Relaxed structures: Ge2InSbSe5

In Ge2InSbSe5, one Sb atom in 4 was replaced by Si or Pb. All runs used one cell of 36 atoms, in which the atoms and the lattice relaxed.

Ge2InSbSe5 (P3m1), relaxed in rev-vdW-DF2 (VASP):
{"group": "P3m1", "cell": {"a": 3.989, "c": 16.284}, "sites": [["Ge", "1b", "1/3", "2/3", 0.3406], ["Ge", "1b", "1/3", "2/3", 0.658], ["In", "1c", "2/3", "1/3", 0.1159], ["Sb", "1a", 0, 0, 0.8877], ["Se", "1a", 0, 0, 0.2029], ["Se", "1a", 0, 0, 0.5786], ["Se", "1b", "1/3", "2/3", 0.0059], ["Se", "1c", "2/3", "1/3", 0.4206], ["Se", "1c", "2/3", "1/3", 0.7896]]}

Si substituting for Sb in Ge2InSbSe5 (P3m1), 1 in 4, relaxed in rev-vdW-DF2 (VASP):
{"group": "P3m1", "cell": {"a": 7.903, "c": 16.426}, "sites": [["Ge", "1c", "2/3", "1/3", 0.3383], ["Ge", "1c", "2/3", "1/3", 0.6643], ["Ge", "3d", 0.1663, 0.3327, 0.6613], ["Ge", "3d", 0.1671, 0.3341, 0.3392], ["In", "1b", "1/3", "2/3", 0.1053], ["In", "3d", 0.332, 0.166, 0.1133], ["Sb", "3d", 0.0006, 0.5003, 0.8884], ["Se", "1a", 0, 0, 0.2021], ["Se", "1a", 0, 0, 0.5814], ["Se", "1b", "1/3", "2/3", 0.4198], ["Se", "1b", "1/3", "2/3", 0.79], ["Se", "1c", "2/3", "1/3", 0.0058], ["Se", "3d", 0.0034, 0.5017, 0.1992], ["Se", "3d", 0.1643, 0.3285, 0.0049], ["Se", "3d", 0.3138, 0.1569, 0.7951], ["Se", "3d", 0.3333, 0.1666, 0.4191], ["Se", "3d", 0.5007, 0.0015, 0.5828], ["Si", "1a", 0, 0, 0.8827]]}

Pb substituting for Sb in Ge2InSbSe5 (P3m1), 1 in 4, relaxed in rev-vdW-DF2 (VASP):
{"group": "P3m1", "cell": {"a": 7.952, "c": 16.511}, "sites": [["Ge", "1c", "2/3", "1/3", 0.3404], ["Ge", "1c", "2/3", "1/3", 0.6582], ["Ge", "3d", 0.1666, 0.3333, 0.3392], ["Ge", "3d", 0.1676, 0.3351, 0.6578], ["In", "1b", "1/3", "2/3", 0.1198], ["In", "3d", 0.3312, 0.1656, 0.1139], ["Pb", "1a", 0, 0, 0.8959], ["Sb", "3d", 0.5019, 0.0039, 0.8838], ["Se", "1a", 0, 0, 0.2029], ["Se", "1a", 0, 0, 0.5803], ["Se", "1b", "1/3", "2/3", 0.4184], ["Se", "1b", "1/3", "2/3", 0.7882], ["Se", "1c", "2/3", "1/3", 0.0058], ["Se", "3d", 0.0039, 0.5019, 0.579], ["Se", "3d", 0.1713, 0.3427, 0.0128], ["Se", "3d", 0.3322, 0.1661, 0.4189], ["Se", "3d", 0.3401, 0.17, 0.7881], ["Se", "3d", 0.5024, 0.0048, 0.2031]]}
